Relaxed structures: Hf2Ga2Al

In Hf2Ga2Al, one Hf atom in 16 was replaced by Sc or Ti. All runs used one cell of 40 atoms, in which the atoms and the lattice relaxed.

Hf2Ga2Al (P4/mbm), relaxed in HSE06:
{"group": "P4/mbm", "cell": {"a": 6.66, "c": 4.033}, "sites": [["Al", "2b", 0, 0, 0.5], ["Ga", "4h", 0.1289, 0.6289, 0.5], ["Hf", "4g", 0.1763, 0.3237, 0]]}

Sc substituting for Hf in Hf2Ga2Al (P4/mbm), 1 in 16, relaxed in r2SCAN:
{"group": "Imm2", "cell": {"a": 9.401, "b": 16.059, "c": 9.399}, "sites": [["Al", "8e", 0.2491, 0.3736, 0.2497], ["Al", "8e", 0.2498, 0.126, 0.25], ["Ga", "4d", 0, 0.1243, 0.6289], ["Ga", "4d", 0, 0.1253, 0.3711], ["Ga", "4d", 0, 0.3746, 0.629], ["Ga", "4d", 0, 0.3748, 0.3717], ["Ga", "8e", 0.1285, 0.3748, 0.9997], ["Ga", "8e", 0.1288, 0.125, 0.0002], ["Hf", "2a", 0, 0, 0.1755], ["Hf", "2b", 0, 0.5, 0.1768], ["Hf", "2b", 0, 0.5, 0.8238], ["Hf", "4c", 0.175, 0.5, 0.5017], ["Hf", "4c", 0.1763, 0, 0.4984], ["Hf", "4d", 0, 0.2498, 0.8233], ["Hf", "4d", 0, 0.2503, 0.1762], ["Hf", "8e", 0.1767, 0.25, 0.5002], ["Sc", "2a", 0, 0, 0.8243]]}

Sc substituting for Hf in Hf2Ga2Al (P4/mbm), 1 in 16, relaxed in PBEsol:
{"group": "Imm2", "cell": {"a": 9.364, "b": 15.95, "c": 9.36}, "sites": [["Al", "8e", 0.2492, 0.3738, 0.2497], ["Al", "8e", 0.2498, 0.126, 0.25], ["Ga", "4d", 0, 0.1242, 0.6292], ["Ga", "4d", 0, 0.1255, 0.371], ["Ga", "4d", 0, 0.3747, 0.3715], ["Ga", "4d", 0, 0.3747, 0.6292], ["Ga", "8e", 0.1287, 0.3749, 0.9997], ["Ga", "8e", 0.1289, 0.1249, 0.0001], ["Hf", "2a", 0, 0, 0.1753], ["Hf", "2b", 0, 0.5, 0.1763], ["Hf", "2b", 0, 0.5, 0.8246], ["Hf", "4c", 0.1744, 0.5, 0.5014], ["Hf", "4c", 0.1757, 0, 0.498], ["Hf", "4d", 0, 0.2497, 0.8239], ["Hf", "4d", 0, 0.2503, 0.1755], ["Hf", "8e", 0.1761, 0.25, 0.5005], ["Sc", "2a", 0, 0, 0.8248]]}

Sc substituting for Hf in Hf2Ga2Al (P4/mbm), 1 in 16, relaxed in HSE06:
{"group": "Imm2", "cell": {"a": 9.431, "b": 16.133, "c": 9.427}, "sites": [["Al", "8e", 0.2492, 0.1264, 0.7503], ["Al", "8e", 0.2498, 0.3739, 0.75], ["Ga", "4d", 0, 0.1254, 0.6285], ["Ga", "4d", 0, 0.1254, 0.371], ["Ga", "4d", 0, 0.3747, 0.6289], ["Ga", "4d", 0, 0.3756, 0.3708], ["Ga", "8e", 0.1286, 0.1252, 0.0003], ["Ga", "8e", 0.1289, 0.375, 0.9998], ["Hf", "2a", 0, 0, 0.1762], ["Hf", "2a", 0, 0, 0.823], ["Hf", "2b", 0, 0.5, 0.8246], ["Hf", "4c", 0.1751, 0, 0.4988], ["Hf", "4c", 0.1763, 0.5, 0.5014], ["Hf", "4d", 0, 0.2497, 0.8236], ["Hf", "4d", 0, 0.2501, 0.1769], ["Hf", "8e", 0.1769, 0.2501, 0.4998], ["Sc", "2b", 0, 0.5, 0.1756]]}

Ti substituting for Hf in Hf2Ga2Al (P4/mbm), 1 in 16, relaxed in r2SCAN:
{"group": "Imm2", "cell": {"a": 9.402, "b": 15.994, "c": 9.366}, "sites": [["Al", "8e", 0.2492, 0.1243, 0.2495], ["Al", "8e", 0.2498, 0.3761, 0.2499], ["Ga", "4d", 0, 0.1223, 0.6329], ["Ga", "4d", 0, 0.1245, 0.3733], ["Ga", "4d", 0, 0.3743, 0.3705], ["Ga", "4d", 0, 0.3753, 0.6285], ["Ga", "8e", 0.128, 0.1235, 0.9974], ["Ga", "8e", 0.1285, 0.3748, 0], ["Hf", "2a", 0, 0, 0.175], ["Hf", "2b", 0, 0.5, 0.1763], ["Hf", "2b", 0, 0.5, 0.8242], ["Hf", "4c", 0.1755, 0.5, 0.4987], ["Hf", "4c", 0.177, 0, 0.5011], ["Hf", "4d", 0, 0.2488, 0.1757], ["Hf", "4d", 0, 0.2504, 0.8233], ["Hf", "8e", 0.1763, 0.25, 0.5013], ["Ti", "2a", 0, 0, 0.8242]]}

Ti substituting for Hf in Hf2Ga2Al (P4/mbm), 1 in 16, relaxed in PBEsol:
{"group": "Imm2", "cell": {"a": 9.365, "b": 15.883, "c": 9.329}, "sites": [["Al", "8e", 0.2492, 0.3756, 0.7505], ["Al", "8e", 0.2498, 0.1237, 0.7501], ["Ga", "4d", 0, 0.1249, 0.3713], ["Ga", "4d", 0, 0.1255, 0.6295], ["Ga", "4d", 0, 0.3757, 0.6268], ["Ga", "4d", 0, 0.3777, 0.367], ["Ga", "8e", 0.1281, 0.3766, 0.0026], ["Ga", "8e", 0.1287, 0.1252, 0.0001], ["Hf", "2a", 0, 0, 0.1755], ["Hf", "2a", 0, 0, 0.8243], ["Hf", "2b", 0, 0.5, 0.8257], ["Hf", "4c", 0.1748, 0, 0.5006], ["Hf", "4c", 0.1766, 0.5, 0.4989], ["Hf", "4d", 0, 0.2497, 0.176], ["Hf", "4d", 0, 0.2512, 0.8245], ["Hf", "8e", 0.1758, 0.25, 0.4993], ["Ti", "2b", 0, 0.5, 0.175]]}

Ti substituting for Hf in Hf2Ga2Al (P4/mbm), 1 in 16, relaxed in HSE06:
{"group": "Imm2", "cell": {"a": 9.428, "b": 16.073, "c": 9.388}, "sites": [["Al", "8e", 0.2492, 0.1241, 0.2494], ["Al", "8e", 0.2496, 0.3762, 0.25], ["Ga", "4d", 0, 0.1223, 0.6335], ["Ga", "4d", 0, 0.1243, 0.3734], ["Ga", "4d", 0, 0.3744, 0.3704], ["Ga", "4d", 0, 0.3754, 0.6286], ["Ga", "8e", 0.1281, 0.1234, 0.9972], ["Ga", "8e", 0.1287, 0.3748, 0], ["Hf", "2a", 0, 0, 0.1751], ["Hf", "2b", 0, 0.5, 0.1764], ["Hf", "2b", 0, 0.5, 0.824], ["Hf", "4c", 0.1759, 0.5, 0.4984], ["Hf", "4c", 0.1772, 0, 0.5018], ["Hf", "4d", 0, 0.2486, 0.176], ["Hf", "4d", 0, 0.2505, 0.8235], ["Hf", "8e", 0.1763, 0.25, 0.501], ["Ti", "2a", 0, 0, 0.8231]]}
